Relaxed structures: TaNb2MoCo8

Hydrostatic pressure was applied to TaNb2MoCo8. The atoms and the lattice relaxed at each pressure.

TaNb2MoCo8 (P3m1), spin-polarized, relaxed in PBEsol (our DFT code):
{"group": "P3m1", "cell": {"a": 4.684, "c": 7.627}, "sites": [["Co", "1a", 0, 0, 0.5008], ["Co", "1a", 0, 0, 0.9992], ["Co", "3d", 0.1688, 0.3376, 0.75], ["Co", "3d", 0.3352, 0.1676, 0.2501], ["Mo", "1b", "1/3", "2/3", 0.437], ["Nb", "1c", "2/3", "1/3", 0.5571], ["Nb", "1c", "2/3", "1/3", 0.9311], ["Ta", "1b", "1/3", "2/3", 0.0746]]}

TaNb2MoCo8 (P3m1), at 2.5 GPa, spin-polarized, relaxed in PBEsol (our DFT code):
{"group": "P3m1", "cell": {"a": 4.669, "c": 7.605}, "sites": [["Co", "1a", 0, 0, 0.5007], ["Co", "1a", 0, 0, 0.9993], ["Co", "3d", 0.1687, 0.3374, 0.7499], ["Co", "3d", 0.3352, 0.1676, 0.2503], ["Mo", "1b", "1/3", "2/3", 0.4367], ["Nb", "1c", "2/3", "1/3", 0.5575], ["Nb", "1c", "2/3", "1/3", 0.9311], ["Ta", "1b", "1/3", "2/3", 0.0741]]}

TaNb2MoCo8 (P3m1), at 2.5 GPa, spin-polarized, relaxed in r2SCAN (VASP) (doubtful):
{"group": "P3m1", "cell": {"a": 4.746, "c": 7.782}, "sites": [["Co", "1a", 0, 0, 0.4992], ["Co", "1a", 0, 0, 0.9978], ["Co", "3d", 0.1701, 0.3401, 0.7495], ["Co", "3d", 0.3388, 0.1694, 0.2503], ["Mo", "1b", "1/3", "2/3", 0.4434], ["Nb", "1c", "2/3", "1/3", 0.5527], ["Nb", "1c", "2/3", "1/3", 0.9377], ["Ta", "1b", "1/3", "2/3", 0.0697]]}

TaNb2MoCo8 (P3m1), at 2.5 GPa, spin-polarized, relaxed in HSE06 (our DFT code) (doubtful):
{"group": "P3m1", "cell": {"a": 4.756, "c": 8.054}, "sites": [["Co", "1a", 0, 0, 0.5002], ["Co", "1a", 0, 0, 0.9996], ["Co", "3d", 0.1688, 0.3376, 0.748], ["Co", "3d", 0.3364, 0.1682, 0.2517], ["Mo", "1b", "1/3", "2/3", 0.4419], ["Nb", "1c", "2/3", "1/3", 0.5536], ["Nb", "1c", "2/3", "1/3", 0.9365], ["Ta", "1b", "1/3", "2/3", 0.0688]]}

TaNb2MoCo8 (P3m1), at 5 GPa, spin-polarized, relaxed in PBEsol (our DFT code):
{"group": "P3m1", "cell": {"a": 4.655, "c": 7.584}, "sites": [["Co", "1a", 0, 0, 0.5006], ["Co", "1a", 0, 0, 0.9994], ["Co", "3d", 0.1686, 0.3373, 0.7499], ["Co", "3d", 0.3352, 0.1676, 0.2503], ["Mo", "1b", "1/3", "2/3", 0.4366], ["Nb", "1c", "2/3", "1/3", 0.5578], ["Nb", "1c", "2/3", "1/3", 0.9311], ["Ta", "1b", "1/3", "2/3", 0.0738]]}

TaNb2MoCo8 (P3m1), at 5 GPa, spin-polarized, relaxed in r2SCAN (VASP) (doubtful):
{"group": "P3m1", "cell": {"a": 4.729, "c": 7.753}, "sites": [["Co", "1a", 0, 0, 0.4992], ["Co", "1a", 0, 0, 0.9978], ["Co", "3d", 0.1701, 0.3401, 0.7495], ["Co", "3d", 0.3389, 0.1695, 0.2504], ["Mo", "1b", "1/3", "2/3", 0.4432], ["Nb", "1c", "2/3", "1/3", 0.5531], ["Nb", "1c", "2/3", "1/3", 0.9376], ["Ta", "1b", "1/3", "2/3", 0.0694]]}

TaNb2MoCo8 (P3m1), at 5 GPa, spin-polarized, relaxed in HSE06 (our DFT code) (doubtful):
{"group": "P3m1", "cell": {"a": 4.744, "c": 7.997}, "sites": [["Co", "1a", 0, 0, 0.5004], ["Co", "1a", 0, 0, 0.9994], ["Co", "3d", 0.1691, 0.3382, 0.7483], ["Co", "3d", 0.3368, 0.1684, 0.2516], ["Mo", "1b", "1/3", "2/3", 0.4403], ["Nb", "1c", "2/3", "1/3", 0.5542], ["Nb", "1c", "2/3", "1/3", 0.937], ["Ta", "1b", "1/3", "2/3", 0.0688]]}

TaNb2MoCo8 (P3m1), at 10 GPa, spin-polarized, relaxed in PBEsol (our DFT code):
{"group": "P3m1", "cell": {"a": 4.628, "c": 7.544}, "sites": [["Co", "1a", 0, 0, 0.5005], ["Co", "1a", 0, 0, 0.9995], ["Co", "3d", 0.1686, 0.3371, 0.7498], ["Co", "3d", 0.3353, 0.1677, 0.2504], ["Mo", "1b", "1/3", "2/3", 0.4366], ["Nb", "1c", "2/3", "1/3", 0.5583], ["Nb", "1c", "2/3", "1/3", 0.9311], ["Ta", "1b", "1/3", "2/3", 0.0732]]}

TaNb2MoCo8 (P3m1), at 10 GPa, spin-polarized, relaxed in r2SCAN (VASP) (doubtful):
{"group": "P3m1", "cell": {"a": 4.698, "c": 7.695}, "sites": [["Co", "1a", 0, 0, 0.4995], ["Co", "1a", 0, 0, 0.998], ["Co", "3d", 0.1701, 0.3402, 0.7497], ["Co", "3d", 0.339, 0.1695, 0.2502], ["Mo", "1b", "1/3", "2/3", 0.4432], ["Nb", "1c", "2/3", "1/3", 0.5533], ["Nb", "1c", "2/3", "1/3", 0.9371], ["Ta", "1b", "1/3", "2/3", 0.0689]]}

TaNb2MoCo8 (P3m1), at 10 GPa, spin-polarized, relaxed in HSE06 (our DFT code) (doubtful):
{"group": "P3m1", "cell": {"a": 4.711, "c": 7.901}, "sites": [["Co", "1a", 0, 0, 0.5004], ["Co", "1a", 0, 0, 0.9996], ["Co", "3d", 0.169, 0.3379, 0.7484], ["Co", "3d", 0.3367, 0.1684, 0.2517], ["Mo", "1b", "1/3", "2/3", 0.4392], ["Nb", "1c", "2/3", "1/3", 0.5547], ["Nb", "1c", "2/3", "1/3", 0.9377], ["Ta", "1b", "1/3", "2/3", 0.0683]]}
